Computed properties of Al5As3Bi2 (R3m)

This crystal was derived from Ga5As3Sb2 (R3m; itself made from GaAs by substitution) by replacing Ga by Al, then replacing Sb by Bi.

We optimised the atoms and lattice with plane-wave r2SCAN in our DFT code, keeping the symmetry. For comparison we relaxed it with the hybrid HSE06 (our DFT code) and PBEsol (our DFT code).

Computing times, on virtual CPUs of a shared Intel Xeon server
Method | k-points | One run
r2SCAN (our DFT code) | 7×7×7 | 2.1 min on 2 CPUs
PBEsol (our DFT code) | 7×7×7 | 2.6 min on 1 CPU
r2SCAN+D3(BJ) (VASP) | 7×7×7 | not given
PBE0 (our DFT code) | 4×4×4 | 3 min on 2 CPUs
HSE06 (our DFT code) | 4×4×4 | 2.9 min on 2 CPUs
One run is the wall time to compute the 10-atom cell from scratch, at fixed geometry with those k-points, plus any analysis of its bands, orbitals and charges, which differs between methods. Semilocal runs correct the energies, forces and stresses of PBE0 (our DFT code) and HSE06 (our DFT code) for a coarse k-mesh, and a single run's time leaves them out.

Spin-orbit coupling is left out of the properties listed below, though the crystal holds Bi. The HSE06 k-mesh is coarse, which can put its gap about 0.05 eV off.

The crystal is trigonal, R3m (No. 160, hexagonal axes), with a = 4.201 Å, c = 51.696 Å. Its sites are Al 3a (0, 0, 0.9978), 3a (0, 0, 0.4048), 3a (0, 0, 0.8001), 3a (0, 0, 0.1955), 3a (0, 0, 0.6025); As 3a (0, 0, 0.4524), 3a (0, 0, 0.8478), 3a (0, 0, 0.6502); Bi 3a (0, 0, 0.0506), 3a (0, 0, 0.2483).

Band gap (eV): r2SCAN gives 0.28, HSE06 gives 0.54, PBEsol gives 0.00
Formation energy (eV/atom): r2SCAN gives −0.306, HSE06 gives −0.318, PBEsol gives −0.153
Volume per atom (Å³): r2SCAN gives 26.33, HSE06 gives 26.30, PBEsol gives 26.23
Harmonic-mean electron mass (m_e): HSE06 gives 0.085
Harmonic-mean hole mass (m_e): HSE06 gives 0.15

The r2SCAN gap is so narrow that the bands may be crossed or inverted. PBE0 typically makes a semiconductor's gap 0.5 eV too wide. The hybrid PBE0 in our DFT code disagrees on the band gap, giving 1.16 eV. MN12-L in the program VASP has no result, as it failed a test of convergence.

At 0 K, r2SCAN finds no imaginary vibration at the zone centre.